Relaxed structures: Ir2Pt

The outermost plane of Ir on both faces of a (010) film of Ir2Pt was replaced by Co, Cu or Rh. The film has 12 atoms in its cell. They relaxed, at the in-plane lattice that an earlier step gave it.

A (010) film of Ir2Pt, about 12 Å thick, relaxed in PBEsol (our DFT code):
12
Lattice="3.8562 0 0 0 3.8482 0 0 0 22.6526" pbc="T T F"
Pt 2.892 1.924 6.531
Ir 0.964 0 6.624
Ir 2.892 0 8.413
Ir 0.964 1.924 8.401
Pt 0.964 0 10.338
Ir 2.892 1.924 10.308
Pt 2.892 0 12.314
Ir 0.964 1.924 12.344
Ir 0.964 0 14.24
Ir 2.892 1.924 14.251
Ir 2.892 0 16.029
Pt 0.964 1.924 16.122

A (010) film of Ir2Pt, about 12 Å thick, relaxed in r2SCAN (VASP):
12
Lattice="3.8562 0 0 0 3.8482 0 0 0 22.6526" pbc="T T F"
Pt 2.892 1.924 6.471
Ir 0.964 0 6.57
Ir 2.892 0 8.379
Ir 0.964 1.924 8.368
Pt 0.964 0 10.328
Ir 2.892 1.924 10.294
Pt 2.892 0 12.325
Ir 0.964 1.924 12.358
Ir 0.964 0 14.273
Ir 2.892 1.924 14.285
Ir 2.892 0 16.082
Pt 0.964 1.924 16.182

A (010) film of Ir2Pt, about 12 Å thick, with Co for the outermost Ir, spin-polarized, relaxed in PBEsol (our DFT code):
12
Lattice="3.8562 0 0 0 3.8482 0 0 0 22.5913" pbc="T T F"
Pt 2.892 1.924 6.567
Co 0.964 0 6.732
Ir 2.892 0 8.391
Ir 0.964 1.924 8.369
Pt 0.964 0 10.321
Ir 2.892 1.924 10.273
Pt 2.892 0 12.27
Ir 0.964 1.924 12.318
Ir 0.964 0 14.2
Ir 2.892 1.924 14.222
Co 2.892 0 15.86
Pt 0.964 1.924 16.025

A (010) film of Ir2Pt, about 12 Å thick, with Co for the outermost Ir, spin-polarized, relaxed in r2SCAN (VASP) (doubtful):
12
Lattice="3.8562 0 0 0 3.8482 0 0 0 22.5913" pbc="T T F"
Pt 2.892 1.924 6.495
Co 0.964 0 6.645
Ir 0.964 1.924 8.338
Ir 2.892 0 8.357
Pt 0.964 0 10.314
Ir 2.892 1.924 10.256
Pt 2.892 0 12.277
Ir 0.964 1.924 12.335
Ir 0.964 0 14.235
Ir 2.892 1.924 14.253
Co 2.892 0 15.946
Pt 0.964 1.924 16.096

A (010) film of Ir2Pt, about 12 Å thick, with Cu for the outermost Ir, relaxed in PBEsol (our DFT code):
12
Lattice="3.8562 0 0 0 3.8482 0 0 0 22.5913" pbc="T T F"
Cu 0.964 0 6.628
Pt 2.892 1.924 6.567
Ir 2.892 0 8.421
Ir 0.964 1.924 8.395
Pt 0.964 0 10.322
Ir 2.892 1.924 10.267
Pt 2.892 0 12.269
Ir 0.964 1.924 12.324
Ir 0.964 0 14.17
Ir 2.892 1.924 14.197
Cu 2.892 0 15.964
Pt 0.964 1.924 16.024

A (010) film of Ir2Pt, about 12 Å thick, with Cu for the outermost Ir, relaxed in r2SCAN (VASP):
12
Lattice="3.8562 0 0 0 3.8482 0 0 0 22.5913" pbc="T T F"
Pt 2.892 1.924 6.503
Cu 0.964 0 6.56
Ir 2.892 0 8.387
Ir 0.964 1.924 8.353
Ir 2.892 1.924 10.245
Pt 0.964 0 10.317
Pt 2.892 0 12.274
Ir 0.964 1.924 12.346
Ir 0.964 0 14.204
Ir 2.892 1.924 14.238
Cu 2.892 0 16.031
Pt 0.964 1.924 16.088

A (010) film of Ir2Pt, about 12 Å thick, with Rh for the outermost Ir, relaxed in PBEsol (our DFT code):
12
Lattice="3.8562 0 0 0 3.8482 0 0 0 22.5913" pbc="T T F"
Pt 2.892 1.924 6.54
Rh 0.964 0 6.591
Ir 2.892 0 8.391
Ir 0.964 1.924 8.377
Pt 0.964 0 10.305
Ir 2.892 1.924 10.274
Pt 2.892 0 12.286
Ir 0.964 1.924 12.317
Ir 0.964 0 14.2
Ir 2.892 1.924 14.214
Rh 2.892 0 16.001
Pt 0.964 1.924 16.052

A (010) film of Ir2Pt, about 12 Å thick, with Rh for the outermost Ir, relaxed in r2SCAN (VASP):
12
Lattice="3.8562 0 0 0 3.8482 0 0 0 22.5913" pbc="T T F"
Rh 0.964 0 6.534
Pt 2.892 1.924 6.478
Ir 0.964 1.924 8.343
Ir 2.892 0 8.357
Pt 0.964 0 10.295
Ir 2.892 1.924 10.26
Pt 2.892 0 12.297
Ir 0.964 1.924 12.332
Ir 0.964 0 14.234
Ir 2.892 1.924 14.248
Rh 2.892 0 16.057
Pt 0.964 1.924 16.113
